Tetragonal TiIrCuAl from first principles

TiIrCuAl was built from TiAgCuAl (P4mm; itself made from TiCu by substitution) by replacing Ag by Ir.

PBEsol: plane-wave DFT (our DFT code), gave the structure
PET-OMat-S: machine-learned potential, relaxed for itself

Computing times, on virtual CPUs of a shared Intel Xeon (Granite Rapids) server
Method | k-points | One run
PBEsol (our DFT code) | 14×14×5 | 52 s on 1 CPU
revTPSS (VASP) | 14×14×5 | not given
PET-OMat-S | n/a | under 1 s on 1 CPU
One run is the wall time to compute the 4-atom cell from scratch, at fixed geometry with those k-points, plus any analysis of its bands, orbitals and charges, which differs between methods.

The cell's proportions changed by 46% as it relaxed. A machine-learned potential finds that this structure, once disturbed, distorts and gains at least 16 meV per atom. The plasma energy is the unscreened one, from the bands' slopes on the Fermi surface, which was sampled on a fine grid of its own, and not on the k-mesh. It is not the plasmon's energy, which is shifted by transitions between bands. Among metals that have been measured, Drude fits to optical data mostly come within 10% of such values for simple and noble metals. They are up to about 40% lower for transition metals and their compounds, and lower still for strongly correlated ones. The mean over directions is a root mean square. Spin-orbit coupling can matter with Ir: in tests on metals with 5d elements, it lowered the plasma energy by 5% typically and 17% at most. The product ρλ of resistivity and mean free path follows from the Fermi surface alone, which was sampled on a fine grid of its own, and not on the k-mesh. It assumes one mean free path λ for all electrons, and gives neither ρ nor λ by itself. The smaller it is, the less resistivity a thin film's or wire's surfaces add. As a guide to real films it is rough: among metals that have been measured, fits to resistivity against thickness match it for some, and are larger for most, at times tenfold. The mean over directions is a harmonic one. Spin-orbit coupling can matter with Ir: in tests on W and Pt, it raised ρλ by 10 to 25%.

{"space_group": "P4mm (No. 99)", "abc_angstrom": [3.195, 3.195, 5.552], "angles": [90, 90, 90], "sites": [["Al", "1b", 0.5, 0.5, 0.6588], ["Ti", "1a", 0, 0, 0.3471], ["Cu", "1a", 0, 0, 0.8548], ["Ir", "1b", 0.5, 0.5, 0.1393]]}

Method | Formation energy (eV/atom) | Volume per atom (Å³) | Drude plasma energy (mean over directions), in eV | Resistivity times mean free path, ρλ (mean over directions), in 10⁻¹⁶ Ω m²
PBEsol | −0.444 | 14.17 | 3.14 | 18.2
PET-OMat-S | −0.452 | 14.68 | n/a | n/a

It has no band gap in PBEsol, and the states at the Fermi level are mainly Ti d and Ir d.

At 0 K, PBEsol finds it unstable against strain, though PBEsol in the program VASP finds no imaginary vibration at the zone centre.